Relaxed structures: Ba3SrNb2O9

In Ba3SrNb2O9, one O atom in 18 (6-fold site) was replaced by N or F. All runs used one cell of 30 atoms, in which the atoms and the lattice relaxed.

Ba3SrNb2O9 (P-3m1), relaxed in PBEsol (Quantum ESPRESSO):
{"group": "P-3m1", "cell": {"a": 5.914, "c": 7.658}, "sites": [["Ba", "1a", 0, 0, 0], ["Ba", "2d", "1/3", "2/3", 0.7085], ["Nb", "2d", "1/3", "2/3", 0.1678], ["O", "3e", 0, 0.5, 0], ["O", "6i", 0.1756, 0.3511, 0.2962], ["Sr", "1b", 0, 0, 0.5]]}

N substituting for O (6-fold site) in Ba3SrNb2O9 (P-3m1), 1 in 18, spin-polarized, relaxed in PBEsol (Quantum ESPRESSO):
{"group": "C2/m", "cell": {"a": 10.271, "b": 5.923, "c": 15.336, "beta": 90.04}, "sites": [["Ba", "2a", 0, 0, 0], ["Ba", "2c", 0, 0, 0.5], ["Ba", "4i", 0.1662, 0.5, 0.3549], ["Ba", "4i", 0.1682, 0.5, 0.8526], ["N", "2b", 0, 0.5, 0], ["Nb", "4i", 0.1671, 0.5, 0.5838], ["Nb", "4i", 0.1698, 0.5, 0.0852], ["O", "2d", 0, 0.5, 0.5], ["O", "4e", 0.25, 0.25, 0], ["O", "4f", 0.25, 0.25, 0.5], ["O", "4i", 0.1664, 0, 0.8558], ["O", "4i", 0.1746, 0, 0.3533], ["O", "8j", 0.089, 0.2637, 0.6483], ["O", "8j", 0.0957, 0.2626, 0.151], ["Sr", "4i", 0.0004, 0, 0.2506]]}

F substituting for O (6-fold site) in Ba3SrNb2O9 (P-3m1), 1 in 18, relaxed in PBEsol (Quantum ESPRESSO):
{"group": "C2/m", "cell": {"a": 10.356, "b": 5.938, "c": 15.01, "beta": 91.57}, "sites": [["Ba", "2a", 0, 0, 0], ["Ba", "2c", 0, 0, 0.5], ["Ba", "4i", 0.1539, 0.5, 0.1688], ["Ba", "4i", 0.174, 0.5, 0.6486], ["F", "2b", 0, 0.5, 0], ["Nb", "4i", 0.1607, 0.5, 0.4174], ["Nb", "4i", 0.1778, 0.5, 0.9138], ["O", "2d", 0, 0.5, 0.5], ["O", "4e", 0.25, 0.25, 0], ["O", "4f", 0.25, 0.25, 0.5], ["O", "4i", 0.1844, 0, 0.1624], ["O", "4i", 0.1927, 0, 0.6599], ["O", "8j", 0.0737, 0.272, 0.8578], ["O", "8j", 0.0784, 0.2651, 0.3498], ["Sr", "4i", 0.0106, 0, 0.7499]]}
